Relaxed structures: LiBC

In LiBC, one B atom in 18 was replaced by Zn, Ge or Cd. All runs used one cell of 54 atoms, in which the atoms and the lattice relaxed.

Zn substituting for B in LiBC (P63/mmc), 1 in 18, relaxed in r2SCAN (VASP):
{"group": "R3m", "cell": {"a": 8.325, "c": 21.102}, "sites": [["B", "3a", 0, 0, 0.361], ["B", "3a", 0, 0, 0.6944], ["B", "9b", 0.1109, 0.2219, 0.5274], ["B", "9b", 0.111, 0.2219, 0.8617], ["B", "9b", 0.1111, 0.2222, 0.1942], ["B", "18c", 0.0011, 0.3392, 0.0277], ["C", "3a", 0, 0, 0.1941], ["C", "3a", 0, 0, 0.5275], ["C", "3a", 0, 0, 0.8618], ["C", "9b", 0.0775, 0.5388, 0.6944], ["C", "9b", 0.1104, 0.2208, 0.361], ["C", "9b", 0.1106, 0.2213, 0.6944], ["C", "18c", 0, 0.3334, 0.1944], ["Li", "9b", 0.2171, 0.4343, 0.7802], ["Li", "9b", 0.2175, 0.435, 0.6094], ["Li", "9b", 0.2201, 0.11, 0.278], ["Li", "9b", 0.2206, 0.1103, 0.4438], ["Li", "9b", 0.2208, 0.1104, 0.7783], ["Li", "9b", 0.2209, 0.1105, 0.6104], ["Zn", "3a", 0, 0, 0.0282]]}

Zn substituting for B in LiBC (P63/mmc), 1 in 18, relaxed in PBEsol (GPAW):
{"group": "R3m", "cell": {"a": 8.332, "c": 21.205}, "sites": [["B", "3a", 0, 0, 0.3056], ["B", "3a", 0, 0, 0.6389], ["B", "9b", 0.2219, 0.1109, 0.4725], ["B", "9b", 0.222, 0.111, 0.1384], ["B", "9b", 0.2222, 0.1111, 0.8057], ["B", "18c", 0.0057, 0.334, 0.3056], ["C", "3a", 0, 0, 0.1383], ["C", "3a", 0, 0, 0.4725], ["C", "3a", 0, 0, 0.8059], ["C", "9b", 0.2055, 0.411, 0.6389], ["C", "9b", 0.2208, 0.1104, 0.6389], ["C", "9b", 0.2212, 0.1106, 0.3056], ["C", "18c", 0.0001, 0.3334, 0.1389], ["Li", "9b", 0.1018, 0.5509, 0.7241], ["Li", "9b", 0.1019, 0.5509, 0.5535], ["Li", "9b", 0.1101, 0.2202, 0.722], ["Li", "9b", 0.1102, 0.2204, 0.5558], ["Li", "9b", 0.1104, 0.2209, 0.2217], ["Li", "9b", 0.1105, 0.221, 0.3896], ["Zn", "3a", 0, 0, 0.9721]]}

Ge substituting for B in LiBC (P63/mmc), 1 in 18, relaxed in r2SCAN (VASP):
{"group": "R3m", "cell": {"a": 8.323, "c": 21.176}, "sites": [["B", "3a", 0, 0, 0.3056], ["B", "3a", 0, 0, 0.6391], ["B", "9b", 0.2214, 0.1107, 0.4731], ["B", "9b", 0.2218, 0.1109, 0.1381], ["B", "9b", 0.222, 0.444, 0.4721], ["B", "18c", 0.0066, 0.3338, 0.3056], ["C", "3a", 0, 0, 0.1375], ["C", "3a", 0, 0, 0.4734], ["C", "3a", 0, 0, 0.8057], ["C", "9b", 0.2081, 0.4161, 0.6388], ["C", "9b", 0.2221, 0.111, 0.3055], ["C", "9b", 0.2221, 0.1111, 0.6391], ["C", "18c", 0.0002, 0.3335, 0.1389], ["Ge", "3a", 0, 0, 0.9719], ["Li", "9b", 0.0982, 0.5491, 0.7282], ["Li", "9b", 0.0983, 0.5491, 0.5492], ["Li", "9b", 0.1096, 0.2192, 0.7224], ["Li", "9b", 0.1097, 0.2194, 0.5555], ["Li", "9b", 0.1103, 0.2205, 0.3897], ["Li", "9b", 0.1103, 0.2206, 0.2217]]}

Ge substituting for B in LiBC (P63/mmc), 1 in 18, relaxed in PBEsol (GPAW):
{"group": "R3m", "cell": {"a": 8.337, "c": 21.276}, "sites": [["B", "3a", 0, 0, 0.3609], ["B", "3a", 0, 0, 0.6945], ["B", "9b", 0.1107, 0.2214, 0.527], ["B", "9b", 0.1108, 0.5554, 0.861], ["B", "9b", 0.1109, 0.2218, 0.8621], ["B", "18c", 0.0003, 0.3401, 0.0278], ["C", "3a", 0, 0, 0.194], ["C", "3a", 0, 0, 0.5266], ["C", "3a", 0, 0, 0.8627], ["C", "9b", 0.0809, 0.5405, 0.6945], ["C", "9b", 0.111, 0.222, 0.3609], ["C", "9b", 0.111, 0.2221, 0.6945], ["C", "18c", 0.0001, 0.3332, 0.5278], ["Ge", "3a", 0, 0, 0.028], ["Li", "9b", 0.2151, 0.4301, 0.6058], ["Li", "9b", 0.2153, 0.4305, 0.7836], ["Li", "9b", 0.2193, 0.1096, 0.2773], ["Li", "9b", 0.2194, 0.1097, 0.4447], ["Li", "9b", 0.2209, 0.1105, 0.7785], ["Li", "9b", 0.221, 0.1105, 0.6102]]}

Cd substituting for B in LiBC (P63/mmc), 1 in 18, relaxed in r2SCAN (VASP) (doubtful: two programs disagree under PBEsol):
{"group": "R3m", "cell": {"a": 8.361, "c": 21.148}, "sites": [["B", "3a", 0, 0, 0.3583], ["B", "3a", 0, 0, 0.6949], ["B", "9b", 0.1099, 0.2197, 0.8645], ["B", "9b", 0.1105, 0.5553, 0.8593], ["B", "9b", 0.1109, 0.5555, 0.1948], ["B", "18c", 0.0018, 0.3402, 0.0261], ["C", "3a", 0, 0, 0.1914], ["C", "3a", 0, 0, 0.5276], ["C", "3a", 0, 0, 0.8659], ["C", "9b", 0.0712, 0.5356, 0.69], ["C", "9b", 0.1103, 0.2206, 0.3585], ["C", "9b", 0.1105, 0.2209, 0.695], ["C", "18c", 0.0009, 0.3337, 0.5279], ["Cd", "3a", 0, 0, 0.0612], ["Li", "9b", 0.1971, 0.3941, 0.7855], ["Li", "9b", 0.2191, 0.1096, 0.949], ["Li", "9b", 0.2198, 0.1099, 0.4424], ["Li", "9b", 0.2201, 0.1101, 0.2763], ["Li", "9b", 0.2209, 0.1104, 0.6099], ["Li", "9b", 0.2221, 0.111, 0.7785]]}

Cd substituting for B in LiBC (P63/mmc), 1 in 18, relaxed in PBEsol (GPAW) (doubtful: two programs disagree under PBEsol):
{"group": "R3m", "cell": {"a": 8.378, "c": 21.301}, "sites": [["B", "3a", 0, 0, 0.3052], ["B", "3a", 0, 0, 0.6402], ["B", "9b", 0.2206, 0.1103, 0.1363], ["B", "9b", 0.2221, 0.111, 0.4719], ["B", "9b", 0.2221, 0.4442, 0.4727], ["B", "18c", 0.0076, 0.3342, 0.3064], ["C", "3a", 0, 0, 0.1356], ["C", "3a", 0, 0, 0.4723], ["C", "3a", 0, 0, 0.8065], ["C", "9b", 0.1992, 0.3983, 0.6416], ["C", "9b", 0.2204, 0.1102, 0.6403], ["C", "9b", 0.2209, 0.1104, 0.3052], ["C", "18c", 0.0001, 0.3339, 0.805], ["Cd", "3a", 0, 0, 0.9539], ["Li", "9b", 0.0787, 0.5393, 0.5477], ["Li", "9b", 0.1062, 0.5531, 0.7216], ["Li", "9b", 0.1093, 0.2186, 0.7231], ["Li", "9b", 0.1097, 0.2195, 0.5562], ["Li", "9b", 0.1105, 0.2209, 0.3899], ["Li", "9b", 0.1107, 0.2214, 0.2211]]}
